Relaxed structures from a DFT study of Sb on Si's site in Si2CN4 (Aea2)

They can include metastable forms and reference structures, such as a clean host or a free molecule. Learned potentials proposed many of the starting structures, and made any amorphous part.

A periodic cell (C12N48SbSi23, charge +1), relaxed in r2SCAN:
84
Lattice="10.9346 0 0 5.4673 -6.963 -7.2743 5.4673 6.963 -7.2743" pbc="T T T"
C 16.365 0.031 -14.348
C 10.816 -0.16 -14.168
N 13.78 -1.18 -11.928
N 19.247 -1.194 -11.895
C 19.095 0.003 -11.905
N 18.935 1.195 -11.855
C 13.672 0.016 -11.832
N 13.551 1.209 -11.676
Si 7.723 -4.204 -9.777
Si 15.855 -2.789 -9.765
Si 13.146 -4.133 -9.715
Si 10.407 -2.79 -9.721
Si 11.47 2.835 -9.722
Si 16.941 2.777 -9.747
Si 8.706 4.102 -9.697
Si 14.233 4.177 -9.704
C 10.913 0.024 -9.461
C 16.436 -0.039 -9.483
N 11.137 1.207 -9.456
N 16.557 1.151 -9.546
N 10.681 -1.159 -9.401
N 16.319 -1.236 -9.353
N 17.067 -3.877 -9.14
N 11.637 -3.748 -8.971
N 8.893 -3.218 -8.979
N 14.379 -3.17 -8.955
N 7.512 3.103 -8.964
N 12.978 3.238 -8.984
N 15.726 3.713 -8.975
N 10.24 3.788 -8.977
Sb 5.9 -4.301 -7.256
Si 11.474 -4.127 -7.297
Si 8.766 -2.844 -7.303
Si 14.122 -2.725 -7.303
Si 7.693 2.745 -7.289
Si 13.14 2.879 -7.311
Si 15.912 4.024 -7.312
Si 10.392 4.168 -7.308
N 13.617 -1.145 -7.107
C 8.169 -0.074 -7.055
C 13.584 0.061 -7.105
N 5.502 5.647 -7.126
N 10.718 5.803 -7.064
N 11.064 -5.738 -7.026
N 8.199 -1.284 -7.018
N 8.122 1.129 -7.03
N 13.536 1.261 -7.045
N 12.995 -3.786 -6.551
N 10.282 -3.119 -6.553
N 11.634 3.233 -6.559
N 8.881 3.769 -6.563
N 14.385 3.82 -6.561
N 5.15 -5.952 -6.545
N 7.66 -3.928 -6.492
N 15.642 -2.96 -6.482
N 6.165 3.061 -6.534
Si 13.135 -4.144 -4.873
Si 10.431 -2.771 -4.87
Si 11.468 2.85 -4.894
Si 8.724 4.162 -4.899
Si 14.218 4.167 -4.885
Si 7.725 -4.151 -4.777
Si 4.913 -2.744 -4.778
Si 6.011 2.821 -4.837
N 10.828 -1.157 -4.597
C 10.932 0.043 -4.647
N 11.03 1.244 -4.633
C 5.443 0.039 -4.478
N 5.598 1.231 -4.466
N 5.278 -1.154 -4.409
N 13.018 3.142 -4.162
N 10.257 3.855 -4.162
N 6.159 -3.769 -4.14
N 11.624 -3.773 -4.13
N 3.406 -3.185 -4.096
N 8.91 -3.109 -4.112
N 7.536 3.185 -4.117
N 4.806 3.844 -4.134
N 2.819 -1.242 -2.168
C 2.684 -0.051 -2.167
C 8.269 0.029 -2.165
N 8.059 1.215 -2.152
N 8.499 -1.153 -2.105
N 2.519 1.147 -2.082

A periodic cell (C12N48SbSi23, charge -3), relaxed in r2SCAN:
84
Lattice="10.9346 0 0 5.4673 -6.963 -7.2743 5.4673 6.963 -7.2743" pbc="T T T"
C 16.382 0.052 -14.392
C 10.911 -0.565 -13.236
N 11.058 0.106 -12.269
N 19.19 -1.218 -11.91
N 13.905 -1.065 -11.915
C 19.057 -0.02 -11.921
C 13.747 0.132 -11.857
N 18.85 1.168 -11.87
N 13.685 1.333 -11.727
Si 7.713 -4.334 -9.752
Si 13.156 -4.058 -9.727
Si 10.367 -2.805 -9.726
Si 15.9 -2.834 -9.709
Si 11.467 2.829 -9.734
Si 16.911 2.83 -9.72
Si 8.713 4.125 -9.707
Si 14.202 4.211 -9.701
N 10.621 -1.153 -9.461
N 16.296 -1.191 -9.453
C 10.907 0.019 -9.484
C 16.409 0.005 -9.471
N 11.181 1.193 -9.376
N 16.519 1.211 -9.431
N 17.096 -3.892 -9.217
N 11.639 -3.712 -8.977
N 8.894 -3.27 -8.976
N 14.376 -3.142 -8.967
N 7.493 3.158 -8.958
N 12.977 3.229 -8.971
N 10.227 3.758 -8.958
N 15.713 3.813 -8.972
Sb 6.319 -5.196 -7.562
N 13.349 -1.168 -7.358
Si 11.485 -4.078 -7.298
Si 8.714 -2.863 -7.309
Si 14.195 -2.693 -7.282
Si 7.663 2.821 -7.281
Si 13.119 2.847 -7.293
Si 10.383 4.178 -7.307
Si 15.881 4.191 -7.292
C 13.415 0.024 -7.202
N 11.07 -5.715 -7.08
N 8.381 -1.189 -7.128
C 8.238 0.004 -7.1
N 10.764 5.818 -7.109
N 16.227 5.793 -7.075
N 8.115 1.209 -7.023
N 13.46 1.222 -7.004
N 10.279 -3.103 -6.553
N 8.863 3.843 -6.553
N 14.359 3.777 -6.566
N 7.569 -3.771 -6.496
N 12.999 -3.77 -6.547
N 15.614 -2.635 -6.491
N 6.142 3.144 -6.55
N 11.604 3.238 -6.549
Si 7.659 -4.052 -4.856
Si 13.138 -4.14 -4.876
Si 10.408 -2.762 -4.87
Si 4.9 -2.707 -4.879
Si 6.013 2.84 -4.868
Si 11.465 2.889 -4.86
Si 14.184 4.132 -4.896
Si 8.734 4.258 -4.881
C 10.929 0.059 -4.658
N 10.987 1.262 -4.663
N 10.86 -1.146 -4.601
N 5.788 1.196 -4.596
C 5.508 0.03 -4.44
N 5.258 -1.13 -4.216
N 13.005 3.15 -4.179
N 10.239 3.878 -4.152
N 11.607 -3.764 -4.122
N 6.137 -3.72 -4.112
N 3.411 -3.216 -4.082
N 8.879 -3.035 -4.112
N 7.511 3.295 -4.124
N 4.769 3.785 -4.13
N 3.035 1.093 -2.848
C 2.973 -0.068 -2.529
N 8.019 1.25 -2.267
C 8.194 0.06 -2.207
N 2.867 -1.216 -2.133
N 8.353 -1.132 -2.103

A periodic cell (C12N48SbSi23, charge -2, atomic moments summing to 0.5 μB), relaxed in r2SCAN:
84
Lattice="10.9346 0 0 5.4673 -6.963 -7.2743 5.4673 6.963 -7.2743" pbc="T T T"
C 16.357 0.056 -14.382
C 10.828 -0.426 -13.28
N 10.781 0.497 -12.52
N 19.213 -1.227 -11.907
N 13.725 -1.129 -11.931
C 19.02 -0.035 -11.922
N 18.74 1.137 -11.874
C 13.69 0.079 -11.848
N 13.68 1.275 -11.692
Si 7.652 -4.128 -9.757
Si 13.137 -4.096 -9.753
Si 10.389 -2.798 -9.752
Si 15.876 -2.77 -9.754
Si 11.509 2.829 -9.727
Si 16.938 2.877 -9.733
Si 8.763 4.128 -9.749
Si 14.232 4.194 -9.697
N 10.733 -1.16 -9.531
N 16.199 -1.128 -9.459
C 10.939 0.028 -9.511
C 16.375 0.062 -9.492
N 16.54 1.258 -9.457
N 11.142 1.211 -9.389
N 17.063 -3.788 -9.148
N 11.629 -3.733 -8.996
N 8.896 -3.193 -8.996
N 14.345 -3.129 -9.007
N 7.529 3.191 -8.983
N 13.021 3.191 -8.966
N 10.274 3.796 -8.983
N 15.752 3.851 -8.956
Sb 16.508 -5.021 -7.484
Si 11.455 -4.084 -7.317
Si 8.707 -2.859 -7.292
Si 14.231 -2.844 -7.297
Si 7.692 2.808 -7.311
Si 13.136 2.816 -7.295
Si 10.402 4.183 -7.316
Si 15.916 4.155 -7.266
N 11.001 -5.706 -7.094
N 8.34 -1.191 -7.146
C 8.246 0.005 -7.127
C 13.646 -0.015 -7.057
N 8.165 1.213 -7.054
N 10.773 5.818 -7.071
N 13.847 -1.203 -7.037
N 13.435 1.175 -7.014
N 5.444 5.714 -6.951
N 12.98 -3.806 -6.57
N 15.691 -3.254 -6.555
N 10.304 -3.057 -6.575
N 6.156 3.066 -6.572
N 11.621 3.226 -6.561
N 8.875 3.838 -6.579
N 14.377 3.752 -6.566
N 7.636 -3.822 -6.502
Si 13.131 -4.163 -4.888
Si 7.735 -4.096 -4.885
Si 4.974 -2.897 -4.928
Si 10.42 -2.741 -4.885
Si 6.007 2.779 -4.886
Si 11.445 2.896 -4.876
Si 14.206 4.132 -4.906
Si 8.703 4.232 -4.91
N 5.255 -1.221 -4.685
N 10.83 -1.114 -4.624
C 5.46 -0.037 -4.649
C 10.901 0.089 -4.65
N 5.654 1.157 -4.551
N 10.961 1.293 -4.616
N 13.004 3.149 -4.183
N 7.52 3.207 -4.158
N 4.788 3.776 -4.154
N 10.237 3.924 -4.184
N 6.221 -3.742 -4.098
N 11.641 -3.707 -4.13
N 3.462 -3.267 -4.125
N 8.928 -3.078 -4.095
N 2.958 -1.193 -2.278
C 2.754 -0.002 -2.294
N 2.548 1.183 -2.256
N 7.983 1.222 -2.253
C 8.167 0.033 -2.206
N 8.328 -1.159 -2.106

A periodic cell (C12N48SbSi23, atomic moments summing to 0.7 μB), relaxed in r2SCAN:
84
Lattice="10.9346 0 0 5.4673 -6.963 -7.2743 5.4673 6.963 -7.2743" pbc="T T T"
C 16.346 0.032 -14.344
C 10.971 -0.293 -13.667
N 11.051 0.797 -13.109
N 13.699 -1.176 -11.97
N 19.344 -1.182 -11.917
C 19.11 0.002 -11.926
N 18.863 1.18 -11.881
C 13.683 0.023 -11.829
N 13.664 1.218 -11.631
Si 7.674 -4.111 -9.784
Si 15.845 -2.719 -9.768
Si 13.157 -4.13 -9.723
Si 10.418 -2.808 -9.741
Si 11.469 2.832 -9.717
Si 16.948 2.874 -9.742
Si 8.741 4.17 -9.726
Si 14.201 4.171 -9.715
N 10.737 -1.171 -9.489
N 16.05 -1.075 -9.508
C 10.907 0.023 -9.492
C 16.35 0.088 -9.507
N 11.065 1.217 -9.424
N 16.637 1.254 -9.438
N 17.132 -3.61 -9.109
N 11.644 -3.754 -8.984
N 8.918 -3.224 -8.992
N 14.376 -3.168 -8.969
N 7.517 3.226 -8.97
N 12.99 3.182 -8.978
N 10.258 3.826 -8.98
N 15.72 3.806 -8.981
Sb 5.858 -4.623 -7.337
Si 11.457 -4.118 -7.31
Si 8.709 -2.88 -7.309
Si 14.181 -2.796 -7.294
Si 7.689 2.762 -7.319
Si 13.125 2.831 -7.303
Si 15.9 4.051 -7.296
Si 10.388 4.171 -7.303
N 11.04 -5.737 -7.078
N 8.206 -1.278 -7.067
C 8.167 -0.071 -7.126
C 13.631 0.012 -7.057
N 8.125 1.136 -7.135
N 13.791 -1.182 -7.037
N 13.461 1.204 -7.012
N 5.462 5.636 -7.015
N 10.705 5.803 -7.004
N 12.974 -3.79 -6.557
N 10.255 -3.126 -6.565
N 6.155 3.033 -6.557
N 11.618 3.221 -6.561
N 8.874 3.767 -6.568
N 14.371 3.771 -6.57
N 7.602 -3.95 -6.519
N 15.664 -3.16 -6.507
Si 13.125 -4.136 -4.876
Si 10.402 -2.754 -4.89
Si 6.019 2.777 -4.859
Si 11.451 2.879 -4.885
Si 8.706 4.175 -4.908
Si 14.231 4.152 -4.905
Si 7.721 -4.174 -4.818
Si 4.941 -2.834 -4.847
N 10.772 -1.123 -4.652
N 5.283 -1.202 -4.6
C 5.473 -0.016 -4.574
C 10.897 0.075 -4.649
N 11.013 1.275 -4.582
N 5.656 1.174 -4.477
N 13.013 3.169 -4.186
N 10.241 3.894 -4.172
N 6.186 -3.774 -4.113
N 11.623 -3.718 -4.136
N 3.426 -3.206 -4.108
N 8.894 -3.106 -4.125
N 7.536 3.169 -4.129
N 4.807 3.79 -4.148
N 2.94 -1.138 -2.27
C 2.666 0.031 -2.218
C 8.202 0.018 -2.179
N 8.327 -1.179 -2.142
N 2.359 1.201 -2.099
N 8.081 1.218 -2.142

A periodic cell (C12N48SbSi23, atomic moments summing to 0.7 μB), relaxed in r2SCAN:
84
Lattice="10.9346 0 0 5.4673 -6.963 -7.2743 5.4673 6.963 -7.2743" pbc="T T T"
C 16.344 0.061 -14.357
N 19.306 -1.155 -11.912
N 13.817 -1.114 -11.88
C 19.139 0.036 -11.948
N 18.983 1.231 -11.927
C 13.667 0.081 -11.819
N 13.513 1.272 -11.684
Si 7.715 -4.187 -9.821
Si 13.132 -4.101 -9.719
Si 15.893 -2.851 -9.732
Si 10.374 -2.792 -9.732
Si 16.906 2.774 -9.735
Si 11.419 2.857 -9.72
Si 8.662 4.146 -9.701
Si 14.195 4.19 -9.692
N 10.678 -1.15 -9.489
C 16.456 -0.063 -9.483
C 10.877 0.039 -9.492
N 16.551 1.138 -9.507
N 16.372 -1.266 -9.397
N 11.071 1.228 -9.437
N 17.09 -3.949 -9.119
N 11.619 -3.722 -8.974
N 8.866 -3.203 -8.979
N 14.38 -3.175 -8.958
N 7.475 3.134 -8.961
N 12.933 3.245 -8.983
N 15.69 3.724 -8.964
N 10.193 3.818 -8.974
N 6.847 -6.448 -7.272
Si 11.44 -4.09 -7.299
Si 8.7 -2.827 -7.303
Si 14.138 -2.728 -7.306
Si 7.667 2.784 -7.283
Si 13.075 2.874 -7.31
Si 15.856 4.021 -7.286
Si 10.342 4.205 -7.308
Sb 5.842 -4.585 -7.235
N 13.608 -1.141 -7.188
N 8.277 -1.207 -7.077
C 8.223 -0.005 -7.074
C 13.534 0.06 -7.134
N 10.708 5.831 -7.062
C 6.111 6.515 -7.111
N 11.053 -5.711 -7.045
N 8.18 1.201 -7.012
N 13.442 1.255 -7.032
N 5.349 5.606 -6.882
N 12.957 -3.744 -6.554
N 10.234 -3.11 -6.55
N 11.567 3.243 -6.569
N 8.825 3.849 -6.553
N 14.323 3.792 -6.567
N 7.556 -3.803 -6.486
N 15.645 -2.924 -6.507
N 6.124 3.032 -6.542
Si 13.106 -4.113 -4.882
Si 10.392 -2.764 -4.868
Si 11.432 2.875 -4.898
Si 8.703 4.219 -4.875
Si 14.19 4.183 -4.904
Si 7.672 -4.084 -4.81
Si 4.875 -2.737 -4.817
Si 5.997 2.822 -4.841
C 10.94 0.047 -4.651
N 10.824 -1.154 -4.598
N 11.061 1.245 -4.642
C 5.457 0.036 -4.476
N 5.707 1.21 -4.463
N 5.213 -1.142 -4.403
N 12.957 3.239 -4.18
N 6.107 -3.752 -4.13
N 11.583 -3.787 -4.129
N 3.365 -3.153 -4.098
N 8.869 -3.07 -4.102
N 7.5 3.247 -4.112
N 4.757 3.798 -4.135
N 10.22 3.842 -4.144
N 2.79 1.177 -2.522
C 2.779 -0.015 -2.346
C 8.231 0.043 -2.17
N 8.026 1.23 -2.194
N 2.77 -1.206 -2.138
N 8.451 -1.14 -2.079

A periodic cell (C12N48SbSi23, charge -1), relaxed in r2SCAN:
84
Lattice="10.9346 0 0 5.4673 -6.963 -7.2743 5.4673 6.963 -7.2743" pbc="T T T"
C 16.357 0.066 -14.345
N 19.283 -1.149 -11.859
C 19.126 0.043 -11.926
N 18.968 1.237 -11.93
N 13.864 -1.108 -11.835
C 13.669 0.082 -11.787
N 13.479 1.267 -11.645
Si 7.703 -4.201 -9.791
Si 13.133 -4.085 -9.691
Si 15.914 -2.887 -9.689
Si 10.36 -2.784 -9.702
Si 16.903 2.77 -9.711
Si 11.421 2.873 -9.709
Si 8.666 4.142 -9.687
Si 14.2 4.191 -9.684
N 10.645 -1.135 -9.461
C 16.467 -0.078 -9.471
C 10.874 0.049 -9.469
N 16.557 1.127 -9.485
N 16.389 -1.28 -9.401
N 11.095 1.234 -9.42
N 17.091 -3.989 -9.083
N 11.617 -3.702 -8.95
N 8.858 -3.212 -8.955
N 12.933 3.265 -8.962
N 14.386 -3.177 -8.93
N 7.476 3.134 -8.939
N 15.689 3.725 -8.947
N 10.19 3.811 -8.944
Si 11.447 -4.073 -7.277
Si 8.66 -2.859 -7.275
Si 14.161 -2.68 -7.276
N 13.503 -1.112 -7.288
Si 7.66 2.79 -7.257
Si 13.095 2.899 -7.288
Si 15.877 4.103 -7.272
Si 10.344 4.206 -7.283
N 7.099 -6.571 -7.237
Sb 5.757 -4.73 -7.186
C 13.5 0.085 -7.164
N 8.276 -1.217 -7.054
C 6.297 6.462 -7.112
N 11.092 -5.71 -7.038
C 8.201 -0.016 -7.05
N 8.143 1.192 -6.988
N 13.476 1.282 -7.002
N 10.706 5.837 -7.048
N 5.354 5.684 -6.93
N 14.335 3.835 -6.551
N 7.512 -3.828 -6.476
N 12.956 -3.703 -6.531
N 10.213 -3.129 -6.531
N 15.642 -2.808 -6.489
N 6.125 3.073 -6.521
N 11.58 3.256 -6.546
N 8.834 3.839 -6.523
Si 13.111 -4.097 -4.869
Si 10.38 -2.781 -4.852
Si 11.445 2.871 -4.876
Si 14.192 4.197 -4.882
Si 7.642 -4.089 -4.809
Si 4.87 -2.692 -4.825
Si 5.995 2.843 -4.825
Si 8.717 4.22 -4.843
C 10.943 0.034 -4.65
N 11.08 1.231 -4.656
N 10.81 -1.165 -4.59
N 5.702 1.227 -4.476
C 5.452 0.052 -4.415
N 5.215 -1.121 -4.268
N 12.966 3.237 -4.16
N 11.582 -3.789 -4.108
N 6.094 -3.726 -4.111
N 3.371 -3.157 -4.077
N 8.86 -3.088 -4.091
N 7.5 3.261 -4.087
N 4.758 3.816 -4.108
N 10.226 3.818 -4.112
N 2.819 1.172 -2.546
C 2.794 -0.019 -2.355
N 2.782 -1.21 -2.161
C 8.223 0.05 -2.17
N 7.995 1.234 -2.182
N 8.459 -1.131 -2.102

A periodic cell (C12N48SbSi23, charge -2, atomic moments summing to 0.5 μB), relaxed in r2SCAN:
84
Lattice="10.9346 0 0 5.4673 -6.963 -7.2743 5.4673 6.963 -7.2743" pbc="T T T"
C 16.377 0.054 -14.391
C 10.957 -0.517 -13.297
N 11.07 0.285 -12.42
N 19.202 -1.191 -11.916
N 13.91 -1.095 -11.921
C 19.078 0.009 -11.94
N 18.892 1.197 -11.903
C 13.764 0.1 -11.819
N 13.692 1.295 -11.644
Si 7.715 -4.188 -9.829
Si 13.16 -4.062 -9.732
Si 15.933 -2.855 -9.719
Si 10.385 -2.768 -9.734
Si 16.916 2.802 -9.736
Si 11.473 2.859 -9.735
Si 8.704 4.119 -9.706
Si 14.223 4.21 -9.722
N 16.364 -1.228 -9.453
N 10.645 -1.124 -9.465
C 16.434 -0.026 -9.495
C 10.91 0.053 -9.483
N 16.504 1.182 -9.479
N 11.16 1.229 -9.387
N 17.124 -3.92 -9.168
N 11.644 -3.692 -8.986
N 8.89 -3.222 -8.993
N 14.401 -3.153 -8.978
N 7.505 3.114 -8.969
N 12.985 3.253 -8.985
N 10.233 3.797 -8.972
N 15.728 3.795 -8.984
Sb 5.944 -5.041 -7.398
Si 11.479 -4.075 -7.313
Si 8.678 -2.898 -7.303
Si 14.223 -2.717 -7.292
N 13.515 -1.149 -7.294
Si 7.67 2.776 -7.286
Si 13.136 2.868 -7.316
Si 10.381 4.184 -7.312
Si 15.909 4.164 -7.306
C 13.516 0.048 -7.18
N 11.092 -5.718 -7.115
N 8.279 -1.25 -7.075
C 8.187 -0.049 -7.071
N 5.373 5.755 -7.073
N 10.728 5.824 -7.071
N 8.103 1.16 -7.009
N 13.494 1.249 -7.02
N 12.992 -3.742 -6.562
N 10.25 -3.127 -6.566
N 6.147 3.106 -6.552
N 11.618 3.244 -6.574
N 8.87 3.804 -6.561
N 14.372 3.804 -6.586
N 7.573 -3.912 -6.515
N 15.673 -2.817 -6.51
Si 13.14 -4.119 -4.891
Si 10.407 -2.777 -4.886
Si 4.911 -2.732 -4.874
Si 6.013 2.845 -4.863
Si 11.469 2.873 -4.9
Si 8.748 4.228 -4.89
Si 14.21 4.178 -4.927
Si 7.68 -4.109 -4.843
C 10.95 0.044 -4.687
N 11.047 1.244 -4.683
N 10.85 -1.158 -4.639
C 5.461 0.044 -4.456
N 5.705 1.226 -4.526
N 5.222 -1.129 -4.307
N 13.022 3.172 -4.22
N 10.258 3.846 -4.153
N 11.613 -3.768 -4.134
N 6.156 -3.716 -4.118
N 3.409 -3.193 -4.09
N 8.884 -3.059 -4.131
N 7.523 3.274 -4.131
N 4.783 3.831 -4.143
N 2.77 1.155 -2.469
C 2.787 -0.04 -2.317
C 8.219 0.065 -2.215
N 8.023 1.254 -2.234
N 2.816 -1.232 -2.12
N 8.407 -1.124 -2.143

A periodic cell (C12N48SbSi23, charge -2, atomic moments summing to 0.5 μB), relaxed in r2SCAN:
84
Lattice="10.9346 0 0 5.4673 -6.963 -7.2743 5.4673 6.963 -7.2743" pbc="T T T"
C 16.355 0.082 -14.343
N 19.308 -1.163 -11.86
C 19.104 0.021 -11.934
N 18.886 1.204 -11.944
N 13.908 -1.08 -11.782
C 13.647 0.102 -11.755
N 13.394 1.274 -11.611
Si 7.687 -4.159 -9.769
Si 13.143 -4.077 -9.707
Si 15.946 -2.895 -9.672
Si 10.381 -2.756 -9.721
Si 16.908 2.79 -9.716
Si 11.424 2.93 -9.707
Si 8.666 4.163 -9.698
Si 14.198 4.182 -9.701
N 10.706 -1.102 -9.511
C 16.446 -0.051 -9.466
C 10.869 0.094 -9.525
N 16.57 1.154 -9.484
N 11.019 1.292 -9.481
N 16.327 -1.246 -9.39
N 17.12 -3.929 -9.088
N 11.629 -3.682 -8.964
N 8.885 -3.166 -8.978
N 14.382 -3.166 -8.956
N 15.69 3.739 -8.954
N 7.481 3.162 -8.938
N 12.942 3.257 -8.949
N 10.191 3.863 -8.934
Si 11.441 -4.055 -7.294
Si 8.658 -2.851 -7.293
Si 14.181 -2.726 -7.294
Si 7.673 2.812 -7.259
Si 13.096 2.883 -7.282
Si 15.881 4.116 -7.278
Si 10.353 4.226 -7.267
N 13.555 -1.138 -7.237
N 7.24 -6.72 -7.144
N 11.049 -5.688 -7.073
N 8.298 -1.189 -7.071
C 8.229 0.011 -7.062
C 13.521 0.06 -7.142
C 6.374 6.379 -7.065
Sb 5.666 -4.9 -7.021
N 8.18 1.221 -6.996
N 13.466 1.26 -7.004
N 10.75 5.848 -7.008
N 5.341 5.691 -6.928
N 14.343 3.818 -6.56
N 7.539 -3.829 -6.506
N 12.958 -3.727 -6.544
N 10.23 -3.092 -6.547
N 15.64 -2.915 -6.499
N 6.132 3.074 -6.534
N 11.581 3.251 -6.542
N 8.836 3.873 -6.519
Si 13.106 -4.112 -4.877
Si 10.373 -2.778 -4.86
Si 11.46 2.879 -4.86
Si 14.213 4.181 -4.891
Si 7.611 -4.08 -4.849
Si 4.857 -2.708 -4.849
Si 6.019 2.847 -4.837
Si 8.739 4.255 -4.833
N 11.08 1.237 -4.658
N 10.774 -1.155 -4.576
C 10.928 0.042 -4.642
C 5.399 0.076 -4.483
N 5.764 1.225 -4.476
N 5.035 -1.068 -4.411
N 13.003 3.212 -4.18
N 11.589 -3.769 -4.114
N 6.138 -3.58 -4.065
N 3.384 -3.21 -4.072
N 8.869 -3.119 -4.099
N 7.518 3.278 -4.102
N 4.784 3.817 -4.123
N 10.245 3.841 -4.115
N 2.835 1.209 -2.491
C 2.787 0.012 -2.367
N 2.755 -1.192 -2.251
C 8.204 0.049 -2.199
N 7.971 1.232 -2.205
N 8.418 -1.138 -2.146

A periodic cell (C12N48SbSi23, charge -3), relaxed in r2SCAN:
84
Lattice="10.9346 0 0 5.4673 -6.963 -7.2743 5.4673 6.963 -7.2743" pbc="T T T"
C 16.456 0.073 -14.328
C 20.447 -0.08 -13.748
C 19.514 -0.094 -12.441
N 19.236 -1.249 -11.878
C 13.749 0.119 -11.857
N 19.074 1.047 -11.949
N 13.58 1.31 -11.856
N 13.918 -1.08 -11.794
Si 7.727 -4.149 -9.675
Si 13.158 -4.136 -9.715
Si 15.946 -2.882 -9.651
Si 10.423 -2.803 -9.708
Si 16.989 2.802 -9.651
Si 11.53 2.853 -9.704
Si 8.796 4.117 -9.715
Si 14.288 4.156 -9.627
N 10.857 -1.171 -9.508
C 10.965 0.028 -9.534
N 11.09 1.229 -9.503
C 16.482 -0.041 -9.376
N 16.342 -1.243 -9.347
N 16.591 1.167 -9.321
N 17.09 -3.985 -9.041
N 11.662 -3.742 -8.939
N 14.409 -3.249 -8.942
N 8.926 -3.133 -8.924
N 13.046 3.146 -8.93
N 7.582 3.185 -8.923
N 10.313 3.81 -8.927
N 15.804 3.834 -8.89
Si 11.514 -4.061 -7.251
Si 13.136 2.726 -7.257
Si 10.474 4.206 -7.259
Sb 5.833 -5.038 -7.207
Si 14.277 -2.915 -7.249
Si 8.81 -2.708 -7.242
N 8.631 -1.001 -7.16
Si 7.718 2.944 -7.233
Si 15.837 4.27 -7.181
N 14.927 -5.913 -7.144
N 13.989 -1.238 -7.082
C 13.617 -0.096 -7.092
N 13.22 1.046 -7.062
N 10.899 5.831 -7.056
N 11.057 -5.688 -7.016
C 8.35 0.161 -7.045
N 8.091 1.333 -6.873
N 15.787 5.843 -6.697
N 12.989 -3.733 -6.481
N 15.762 -3.257 -6.514
N 10.359 -3.046 -6.499
N 11.644 3.2 -6.5
N 6.228 3.355 -6.503
N 14.411 3.529 -6.496
N 8.943 3.933 -6.509
N 7.648 -3.541 -6.435
Si 13.258 -4.328 -4.858
Si 7.778 -3.98 -4.857
Si 4.989 -2.837 -4.888
Si 6.048 2.876 -4.868
Si 14.225 4.145 -4.877
Si 10.547 -2.811 -4.797
N 5.727 1.209 -4.751
Si 11.503 2.848 -4.812
Si 8.785 4.253 -4.818
C 5.503 0.022 -4.714
N 5.271 -1.161 -4.636
C 11.006 0.018 -4.571
N 11.023 1.225 -4.597
N 10.98 -1.188 -4.485
N 11.714 -3.859 -4.068
N 6.255 -3.689 -4.072
N 3.501 -3.251 -4.085
N 13.039 3.11 -4.091
N 7.553 3.271 -4.1
N 4.798 3.727 -4.072
N 10.294 3.85 -4.088
N 9.025 -3.116 -4.021
N 7.897 1.147 -2.409
N 2.958 -1.205 -2.202
C 2.858 -0.003 -2.193
C 8.167 -0.014 -2.227
N 8.37 -1.194 -2.063
N 2.77 1.199 -2.125

A periodic cell (C12N48SbSi23, charge -1), relaxed in r2SCAN:
84
Lattice="10.9346 0 0 5.4673 -6.963 -7.2743 5.4673 6.963 -7.2743" pbc="T T T"
C 16.44 0.054 -14.308
N 19.324 -1.199 -11.911
C 19.135 -0.01 -11.853
N 13.898 -1.103 -11.812
C 13.737 0.093 -11.834
N 13.575 1.286 -11.79
N 18.925 1.171 -11.709
Si 13.163 -4.162 -9.726
Si 7.741 -4.127 -9.709
Si 15.924 -2.86 -9.668
Si 10.455 -2.802 -9.697
Si 11.511 2.844 -9.694
Si 16.983 2.8 -9.674
Si 8.781 4.151 -9.692
Si 14.259 4.153 -9.646
N 10.859 -1.175 -9.469
C 10.972 0.024 -9.491
N 11.081 1.225 -9.457
C 16.461 -0.036 -9.403
N 16.636 1.16 -9.402
N 16.284 -1.23 -9.341
N 17.128 -3.892 -9.042
N 11.669 -3.77 -8.936
N 14.41 -3.274 -8.935
N 8.936 -3.13 -8.943
N 13.032 3.149 -8.937
N 7.567 3.189 -8.933
N 10.301 3.821 -8.936
N 15.765 3.755 -8.92
Si 14.252 -2.893 -7.257
Si 8.802 -2.745 -7.257
Si 13.157 2.771 -7.26
Si 10.467 4.198 -7.265
N 14.872 -6.124 -7.205
Sb 5.999 -4.808 -7.19
Si 11.498 -4.1 -7.249
Si 7.739 2.887 -7.249
Si 15.905 4.148 -7.249
N 13.883 -1.244 -7.076
N 8.471 -1.092 -7.085
C 13.661 -0.061 -7.063
C 15.436 6.748 -7.087
N 11.022 -5.704 -6.974
C 8.32 0.098 -7.036
N 13.427 1.124 -6.998
N 10.91 5.813 -7.035
N 8.182 1.294 -6.928
N 5.253 5.761 -6.921
N 13.005 -3.798 -6.486
N 7.66 -3.665 -6.45
N 15.732 -3.235 -6.492
N 10.345 -3.056 -6.513
N 6.218 3.206 -6.523
N 11.652 3.195 -6.513
N 14.399 3.692 -6.516
N 8.935 3.904 -6.522
Si 4.977 -2.812 -4.861
Si 6.053 2.851 -4.858
Si 14.25 4.137 -4.868
Si 13.176 -4.167 -4.817
Si 7.768 -4.033 -4.821
Si 10.485 -2.763 -4.817
Si 11.498 2.864 -4.829
Si 8.777 4.237 -4.836
C 5.495 0.026 -4.657
N 5.297 -1.163 -4.624
C 10.996 0.047 -4.569
N 5.682 1.217 -4.638
N 11.083 1.248 -4.56
N 10.911 -1.155 -4.512
N 11.664 -3.78 -4.071
N 6.224 -3.726 -4.082
N 3.474 -3.197 -4.078
N 13.039 3.18 -4.111
N 7.552 3.259 -4.106
N 4.82 3.788 -4.093
N 10.291 3.857 -4.098
N 8.973 -3.091 -4.049
N 7.904 1.128 -2.448
C 8.159 -0.031 -2.257
N 2.94 -1.178 -2.188
C 2.833 0.021 -2.198
N 8.38 -1.204 -2.06
N 2.729 1.224 -2.144
